Relaxed structures: HfMoN

One point defect at a time was put into HfMoN: N vacancy; Mo vacancy; Hf vacancy. The perfect cell has 27 atoms. Its lattice was held, and the atoms relaxed.

HfMoN (P3m1), relaxed in r2SCAN:
{"group": "P3m1", "cell": {"a": 3.144, "c": 4.797}, "sites": [["Hf", "1b", "1/3", "2/3", 0.7482], ["Mo", "1c", "2/3", "1/3", 0.2451], ["N", "1a", 0, 0, 0.0067]]}

A neutral N vacancy in HfMoN (P3m1), 27-atom cell, relaxed in r2SCAN:
{"group": "R3m", "cell": {"a": 9.432, "c": 14.39}, "sites": [["Hf", "9b", 0.221, 0.1105, 0.7507], ["Hf", "9b", 0.2211, 0.4421, 0.0859], ["Hf", "9b", 0.2219, 0.4438, 0.7512], ["Mo", "9b", 0.0913, 0.5456, 0.5797], ["Mo", "9b", 0.1061, 0.5531, 0.2517], ["Mo", "9b", 0.1094, 0.2188, 0.2525], ["N", "3a", 0, 0, 0.3348], ["N", "3a", 0, 0, 0.6639], ["N", "18c", 0.0021, 0.334, 0.9982]]}

A neutral N vacancy in HfMoN (P3m1), 27-atom cell, relaxed in PBEsol:
{"group": "R3m", "cell": {"a": 9.384, "c": 14.289}, "sites": [["Hf", "9b", 0.2211, 0.4421, 0.0856], ["Hf", "9b", 0.2212, 0.1106, 0.7501], ["Hf", "9b", 0.222, 0.4441, 0.7518], ["Mo", "9b", 0.0941, 0.547, 0.5805], ["Mo", "9b", 0.1061, 0.553, 0.2526], ["Mo", "9b", 0.1097, 0.2194, 0.2537], ["N", "3a", 0, 0, 0.334], ["N", "3a", 0, 0, 0.6623], ["N", "18c", 0.0005, 0.3357, 0.664]]}

A neutral Mo vacancy in HfMoN (P3m1), 27-atom cell, relaxed in r2SCAN:
{"group": "R3m", "cell": {"a": 9.432, "c": 14.39}, "sites": [["Hf", "9b", 0.1092, 0.2184, 0.5198], ["Hf", "9b", 0.1107, 0.2213, 0.8637], ["Hf", "9b", 0.1109, 0.5555, 0.8657], ["Mo", "3a", 0, 0, 0.0317], ["Mo", "3a", 0, 0, 0.6907], ["Mo", "18c", 0.0051, 0.3352, 0.696], ["N", "9b", 0.2143, 0.4287, 0.1119], ["N", "9b", 0.2176, 0.1088, 0.7734], ["N", "9b", 0.2214, 0.1107, 0.1113]]}

A neutral Mo vacancy in HfMoN (P3m1), 27-atom cell, relaxed in PBEsol:
{"group": "R3m", "cell": {"a": 9.384, "c": 14.289}, "sites": [["Hf", "9b", 0.1091, 0.2183, 0.5204], ["Hf", "9b", 0.1106, 0.2212, 0.8633], ["Hf", "9b", 0.111, 0.2221, 0.1989], ["Mo", "3a", 0, 0, 0.0327], ["Mo", "3a", 0, 0, 0.6921], ["Mo", "18c", 0.0047, 0.3352, 0.6971], ["N", "9b", 0.2149, 0.4298, 0.1105], ["N", "9b", 0.2187, 0.1093, 0.7727], ["N", "9b", 0.2212, 0.1106, 0.1105]]}

A neutral Hf vacancy in HfMoN (P3m1), 27-atom cell, relaxed in r2SCAN:
{"group": "R3m", "cell": {"a": 9.432, "c": 14.39}, "sites": [["Hf", "3a", 0, 0, 0.3037], ["Hf", "3a", 0, 0, 0.6408], ["Hf", "18c", 0.0018, 0.3281, 0.9724], ["Mo", "9b", 0.2132, 0.1066, 0.8082], ["Mo", "9b", 0.2212, 0.4424, 0.8071], ["Mo", "9b", 0.2215, 0.1107, 0.4721], ["N", "9b", 0.1067, 0.5534, 0.8881], ["N", "9b", 0.1094, 0.5547, 0.2204], ["N", "9b", 0.1108, 0.2216, 0.887]]}

A neutral Hf vacancy in HfMoN (P3m1), 27-atom cell, relaxed in PBEsol:
{"group": "R3m", "cell": {"a": 9.384, "c": 14.289}, "sites": [["Hf", "3a", 0, 0, 0.3038], ["Hf", "3a", 0, 0, 0.6402], ["Hf", "18c", 0.0019, 0.3286, 0.9722], ["Mo", "9b", 0.2143, 0.1071, 0.809], ["Mo", "9b", 0.2212, 0.4423, 0.8081], ["Mo", "9b", 0.2215, 0.1108, 0.4733], ["N", "9b", 0.1073, 0.5536, 0.887], ["N", "9b", 0.1092, 0.5546, 0.2193], ["N", "9b", 0.1099, 0.2198, 0.8867]]}
